Relaxed structures: MgCdZn4O6

In MgCdZn4O6, every Zn atom was replaced by Co or Cu. Each began in the structure of MgCdZn4O6, and the atoms and the lattice relaxed within its symmetry.

MgCdCo4O6 (Cm), spin-polarized, not the ground state, relaxed in PBEsol (SIESTA):
{"group": "Cm", "cell": {"a": 5.572, "b": 9.814, "c": 5.241, "beta": 92.08}, "sites": [["Cd", "2a", 0.0097, 0, 0.5041], ["Co", "4b", 0.1696, 0.1745, 0.0246], ["Co", "4b", 0.4839, 0.1724, 0.4839], ["Mg", "2a", 0.1624, 0.5, 0.9773], ["O", "2a", 0.0112, 0, 0.0745], ["O", "2a", 0.1273, 0.5, 0.5998], ["O", "4b", 0.0081, 0.3375, 0.1195], ["O", "4b", 0.1832, 0.1897, 0.6532]]}

MgCdCu4O6 (Cm), spin-polarized, relaxed in PBEsol (SIESTA) (doubtful):
{"group": "Cm", "cell": {"a": 5.541, "b": 9.842, "c": 5.317, "beta": 91.62}, "sites": [["Cd", "2a", 0.0162, 0, 0.5042], ["Cu", "4b", 0.0091, 0.3281, 0.5098], ["Cu", "4b", 0.1631, 0.1756, 0.998], ["Mg", "2a", 0.1523, 0.5, 0.0063], ["O", "2a", 0.0014, 0, 0.9201], ["O", "2a", 0.134, 0.5, 0.3804], ["O", "4b", 0.1882, 0.1855, 0.3598], ["O", "4b", 0.4877, 0.167, 0.8678]]}
